Crystal record: Ru2Ni2Cu3Al7 (P4mm)

Ru2Ni2Cu3Al7 was built from Ru2Ir2Cu3Al7 (P4mm; itself made from RuAl by substitution) by replacing Ir by Ni.

VASP relaxed the cell in PBE, with PBE PAW potentials (Al, Ni, Cu, Ru_pv), a 500 eV cutoff, Gaussian smearing of 0.1 eV. A copy was also relaxed with the machine-learned potential PET-OMat-S.

Computing times, on virtual CPUs of a shared server
Method | k-points | One run
PBE (VASP) | 11×11×2 | 1.8 min on 6 CPUs
r2SCAN (VASP) | 11×11×2 | 13 min on 6 CPUs
PET-OMat-S | n/a | under 1 s on 1 CPU
One run is the wall time to compute the 14-atom cell from scratch, at fixed geometry with those k-points, plus any analysis of its bands, orbitals and charges, which differs between methods.

The density of states is a broadened average over interpolated bands, and can be 20% or more from the value at the Fermi level itself. The properties listed below are for a state with no moment on Ni.

The crystal is tetragonal (P4mm). Its primitive cell in extended XYZ format, in Å:
14
Lattice="0 0 3.0081 -3.0081 0 0 0 -20.2924 0" pbc="T T T"
Al 0 -0.013 0
Al 0 -2.859 0
Al 0 -5.657 0
Al 0 -8.627 0
Al 0 -11.621 0
Al 0 -14.631 0
Al 0 -17.458 0
Cu -1.504 -7.177 1.504
Cu -1.504 -10.107 1.504
Cu -1.504 -13.082 1.504
Ru -1.504 -1.442 1.504
Ru -1.504 -16.006 1.504
Ni -1.504 -4.348 1.504
Ni -1.504 -18.873 1.504

Property | Method and value
Formation energy (eV/atom) | PBE gives −0.485, PET-OMat-S gives −0.483
Volume per atom (Å³) | PBE gives 13.12, PET-OMat-S gives 13.01
Bulk modulus (GPa) | PET-OMat-S gives 148
Density of states within 0.4 eV of E_F (states/eV per atom) | PBE gives 0.30

It has no band gap in PBE.

At 0 K, PET-OMat-S finds it unstable, with imaginary vibration in a supercell of 56 atoms (down to 54i cm⁻¹).